Relaxed structures: Ga3AlP3As

One point defect at a time was put into Ga3AlP3As: Al vacancy; P vacancy (site 2 of 3); Ga vacancy (site 3 of 3). The perfect cell has 32 atoms. Its lattice was held, and the atoms relaxed.

Ga3AlP3As (R3m), relaxed in PBE (VASP):
{"group": "R3m", "cell": {"a": 3.933, "c": 38.563}, "sites": [["Al", "3a", 0, 0, 0.002], ["As", "3a", 0, 0, 0.9378], ["Ga", "3a", 0, 0, 0.2479], ["Ga", "3a", 0, 0, 0.4994], ["Ga", "3a", 0, 0, 0.7506], ["P", "3a", 0, 0, 0.1862], ["P", "3a", 0, 0, 0.4375], ["P", "3a", 0, 0, 0.6885]]}

A neutral Al vacancy in Ga3AlP3As (R3m), 32-atom cell, spin-polarized, relaxed in PBE (VASP):
{"group": "R3m", "cell": {"a": 7.866, "c": 38.563}, "sites": [["Al", "9b", 0.1671, 0.3342, 0.3314], ["As", "3a", 0, 0, 0.054], ["As", "9b", 0.0023, 0.5011, 0.0625], ["Ga", "3a", 0, 0, 0.25], ["Ga", "3a", 0, 0, 0.4999], ["Ga", "3a", 0, 0, 0.7523], ["Ga", "9b", 0.0002, 0.5001, 0.2507], ["Ga", "9b", 0.014, 0.507, 0.7514], ["Ga", "9b", 0.1667, 0.3334, 0.8345], ["P", "3a", 0, 0, 0.312], ["P", "3a", 0, 0, 0.562], ["P", "3a", 0, 0, 0.814], ["P", "9b", 0.0003, 0.5001, 0.5631], ["P", "9b", 0.0026, 0.5013, 0.8134], ["P", "9b", 0.0026, 0.5013, 0.3121]]}

A neutral P vacancy (site 2 of 3) in Ga3AlP3As (R3m), 32-atom cell, spin-polarized, relaxed in PBE (VASP):
{"group": "R3m", "cell": {"a": 7.866, "c": 38.563}, "sites": [["Al", "3a", 0, 0, 0.4972], ["Al", "9b", 0.1669, 0.3337, 0.831], ["As", "3a", 0, 0, 0.5631], ["As", "9b", 0.1667, 0.3334, 0.8955], ["Ga", "3a", 0, 0, 0.0078], ["Ga", "3a", 0, 0, 0.2521], ["Ga", "3a", 0, 0, 0.7493], ["Ga", "9b", 0.0034, 0.5017, 0.7475], ["Ga", "9b", 0.1675, 0.335, 0.3335], ["Ga", "9b", 0.1681, 0.3363, 0.5861], ["P", "3a", 0, 0, 0.3138], ["P", "3a", 0, 0, 0.8113], ["P", "9b", 0.002, 0.501, 0.8104], ["P", "9b", 0.1673, 0.3345, 0.3953], ["P", "9b", 0.1694, 0.3388, 0.6484]]}

A neutral Ga vacancy (site 3 of 3) in Ga3AlP3As (R3m), 32-atom cell, spin-polarized, relaxed in PBE (VASP):
{"group": "R3m", "cell": {"a": 7.866, "c": 38.563}, "sites": [["Al", "3a", 0, 0, 0.9973], ["Al", "9b", 0.0066, 0.5033, 0.9964], ["As", "3a", 0, 0, 0.062], ["As", "9b", 0.0014, 0.5007, 0.0615], ["Ga", "3a", 0, 0, 0.5013], ["Ga", "3a", 0, 0, 0.7519], ["Ga", "9b", 0.0001, 0.5001, 0.502], ["Ga", "9b", 0.1668, 0.3336, 0.0859], ["Ga", "9b", 0.1677, 0.3353, 0.5827], ["P", "3a", 0, 0, 0.3088], ["P", "3a", 0, 0, 0.563], ["P", "3a", 0, 0, 0.8136], ["P", "9b", 0.0003, 0.5001, 0.8142], ["P", "9b", 0.0007, 0.5003, 0.3116], ["P", "9b", 0.1675, 0.3351, 0.8966]]}
